Relaxed structures: In3GaAs4

A uniaxial stress strained In3GaAs4 along [001]. Positive strain is tensile. The atoms and the rest of the lattice relaxed, so that the only stress is the imposed one.

In3GaAs4 (I-42m), relaxed in r2SCAN (VASP):
{"group": "I-42m", "cell": {"a": 6.0, "c": 11.98}, "sites": [["As", "8i", 0.2371, 0.2371, 0.8801], ["Ga", "2a", 0, 0, 0], ["In", "2b", 0, 0, 0.5], ["In", "4d", 0, 0.5, 0.25]]}

In3GaAs4 (I-42m), relaxed in PBEsol (VASP):
{"group": "I-42m", "cell": {"a": 5.983, "c": 11.956}, "sites": [["As", "8i", 0.2374, 0.2374, 0.88], ["Ga", "2a", 0, 0, 0], ["In", "2b", 0, 0, 0.5], ["In", "4d", 0, 0.5, 0.25]]}

In3GaAs4 (I-42m), relaxed in LDA (GPAW):
{"group": "I-42m", "cell": {"a": 5.919, "c": 11.828}, "sites": [["As", "8i", 0.2384, 0.2384, 0.8796], ["Ga", "2a", 0, 0, 0], ["In", "2b", 0, 0, 0.5], ["In", "4d", 0, 0.5, 0.25]]}

In3GaAs4 (I-42m), relaxed in BEEF-vdW (VASP):
{"group": "I-42m", "cell": {"a": 6.119, "c": 12.224}, "sites": [["As", "8i", 0.2374, 0.2374, 0.8799], ["Ga", "2a", 0, 0, 0], ["In", "2b", 0, 0, 0.5], ["In", "4d", 0, 0.5, 0.25]]}

In3GaAs4 (I-42m), -3% uniaxial strain along [001], relaxed in r2SCAN (VASP):
{"group": "I-42m", "cell": {"a": 6.064, "c": 11.621}, "sites": [["As", "8i", 0.2371, 0.2371, 0.8802], ["Ga", "2a", 0, 0, 0], ["In", "2b", 0, 0, 0.5], ["In", "4d", 0, 0.5, 0.25]]}

In3GaAs4 (I-42m), -3% uniaxial strain along [001], relaxed in PBEsol (VASP):
{"group": "I-42m", "cell": {"a": 6.049, "c": 11.598}, "sites": [["As", "8i", 0.2374, 0.2374, 0.8801], ["Ga", "2a", 0, 0, 0], ["In", "2b", 0, 0, 0.5], ["In", "4d", 0, 0.5, 0.25]]}

In3GaAs4 (I-42m), -3% uniaxial strain along [001], relaxed in BEEF-vdW (VASP):
{"group": "I-42m", "cell": {"a": 6.183, "c": 11.858}, "sites": [["As", "8i", 0.2373, 0.2373, 0.88], ["Ga", "2a", 0, 0, 0], ["In", "2b", 0, 0, 0.5], ["In", "4d", 0, 0.5, 0.25]]}

In3GaAs4 (I-42m), -1.5% uniaxial strain along [001], relaxed in r2SCAN (VASP):
{"group": "I-42m", "cell": {"a": 6.031, "c": 11.801}, "sites": [["As", "8i", 0.2371, 0.2371, 0.8801], ["Ga", "2a", 0, 0, 0], ["In", "2b", 0, 0, 0.5], ["In", "4d", 0, 0.5, 0.25]]}

In3GaAs4 (I-42m), -1.5% uniaxial strain along [001], relaxed in PBEsol (VASP):
{"group": "I-42m", "cell": {"a": 6.016, "c": 11.777}, "sites": [["As", "8i", 0.2374, 0.2374, 0.8801], ["Ga", "2a", 0, 0, 0], ["In", "2b", 0, 0, 0.5], ["In", "4d", 0, 0.5, 0.25]]}

In3GaAs4 (I-42m), -1.5% uniaxial strain along [001], relaxed in BEEF-vdW (VASP):
{"group": "I-42m", "cell": {"a": 6.151, "c": 12.041}, "sites": [["As", "8i", 0.2374, 0.2374, 0.88], ["Ga", "2a", 0, 0, 0], ["In", "2b", 0, 0, 0.5], ["In", "4d", 0, 0.5, 0.25]]}

In3GaAs4 (I-42m), +1.5% uniaxial strain along [001], relaxed in r2SCAN (VASP):
{"group": "I-42m", "cell": {"a": 5.97, "c": 12.16}, "sites": [["As", "8i", 0.2371, 0.2371, 0.88], ["Ga", "2a", 0, 0, 0], ["In", "2b", 0, 0, 0.5], ["In", "4d", 0, 0.5, 0.25]]}

In3GaAs4 (I-42m), +1.5% uniaxial strain along [001], relaxed in PBEsol (VASP):
{"group": "I-42m", "cell": {"a": 5.953, "c": 12.136}, "sites": [["As", "8i", 0.2374, 0.2374, 0.88], ["Ga", "2a", 0, 0, 0], ["In", "2b", 0, 0, 0.5], ["In", "4d", 0, 0.5, 0.25]]}

In3GaAs4 (I-42m), +1.5% uniaxial strain along [001], relaxed in BEEF-vdW (VASP):
{"group": "I-42m", "cell": {"a": 6.089, "c": 12.408}, "sites": [["As", "8i", 0.2374, 0.2374, 0.8799], ["Ga", "2a", 0, 0, 0], ["In", "2b", 0, 0, 0.5], ["In", "4d", 0, 0.5, 0.25]]}

In3GaAs4 (I-42m), +3% uniaxial strain along [001], relaxed in r2SCAN (VASP):
{"group": "I-42m", "cell": {"a": 5.941, "c": 12.34}, "sites": [["As", "8i", 0.2372, 0.2372, 0.88], ["Ga", "2a", 0, 0, 0], ["In", "2b", 0, 0, 0.5], ["In", "4d", 0, 0.5, 0.25]]}

In3GaAs4 (I-42m), +3% uniaxial strain along [001], relaxed in PBEsol (VASP):
{"group": "I-42m", "cell": {"a": 5.923, "c": 12.315}, "sites": [["As", "8i", 0.2374, 0.2374, 0.88], ["Ga", "2a", 0, 0, 0], ["In", "2b", 0, 0, 0.5], ["In", "4d", 0, 0.5, 0.25]]}

In3GaAs4 (I-42m), +3% uniaxial strain along [001], relaxed in LDA (GPAW):
{"group": "I-42m", "cell": {"a": 5.858, "c": 12.184}, "sites": [["As", "8i", 0.2384, 0.2384, 0.8795], ["Ga", "2a", 0, 0, 0], ["In", "2b", 0, 0, 0.5], ["In", "4d", 0, 0.5, 0.25]]}

In3GaAs4 (I-42m), +3% uniaxial strain along [001], relaxed in BEEF-vdW (VASP):
{"group": "I-42m", "cell": {"a": 6.061, "c": 12.591}, "sites": [["As", "8i", 0.2374, 0.2374, 0.8799], ["Ga", "2a", 0, 0, 0], ["In", "2b", 0, 0, 0.5], ["In", "4d", 0, 0.5, 0.25]]}

In3GaAs4 (I-42m), +3% uniaxial strain along [001], other dimensions held, relaxed in r2SCAN (VASP):
{"group": "I-42m", "cell": {"a": 6.0, "c": 12.34}, "sites": [["As", "8i", 0.2373, 0.2373, 0.88], ["Ga", "2a", 0, 0, 0], ["In", "2b", 0, 0, 0.5], ["In", "4d", 0, 0.5, 0.25]]}

In3GaAs4 (I-42m), +3% uniaxial strain along [001], other dimensions held, relaxed in PBEsol (VASP):
{"group": "I-42m", "cell": {"a": 5.983, "c": 12.315}, "sites": [["As", "8i", 0.2375, 0.2375, 0.8799], ["Ga", "2a", 0, 0, 0], ["In", "2b", 0, 0, 0.5], ["In", "4d", 0, 0.5, 0.25]]}

In3GaAs4 (I-42m), +3% uniaxial strain along [001], other dimensions held, relaxed in BEEF-vdW (VASP):
{"group": "I-42m", "cell": {"a": 6.119, "c": 12.591}, "sites": [["As", "8i", 0.2375, 0.2375, 0.8798], ["Ga", "2a", 0, 0, 0], ["In", "2b", 0, 0, 0.5], ["In", "4d", 0, 0.5, 0.25]]}
